Relaxed structures: CdZn5Se4Te2

In CdZn5Se4Te2, a fraction x of the Te atoms was replaced by S. Every composition used one cell of 12 atoms with 2 of these sites, and the atoms and the lattice relaxed.

CdZn5Se4Te2 (P31m), relaxed in PBEsol (VASP):
{"group": "P31m", "cell": {"a": 7.154, "c": 6.797}, "sites": [["Cd", "1a", 0, 0, 0.5083], ["Se", "1a", 0, 0, 0.8979], ["Se", "3c", 0, 0.3469, 0.3697], ["Te", "2b", "1/3", "2/3", 0.869], ["Zn", "2b", "1/3", "2/3", 0.4825], ["Zn", "3c", 0, 0.3231, 0.0106]]}

CdZn5Se4TeS (P3), relaxed in r2SCAN (GPAW):
{"group": "P3", "cell": {"a": 7.038, "c": 6.67}, "sites": [["Cd", "1a", 0, 0, 0.5026], ["S", "1b", "1/3", "2/3", 0.8722], ["Se", "1a", 0, 0, 0.8999], ["Se", "3d", 0.009, 0.3573, 0.3688], ["Te", "1c", "2/3", "1/3", 0.8694], ["Zn", "1b", "1/3", "2/3", 0.5189], ["Zn", "1c", "2/3", "1/3", 0.4772], ["Zn", "3d", 0.0277, 0.3505, 0.0011]]}
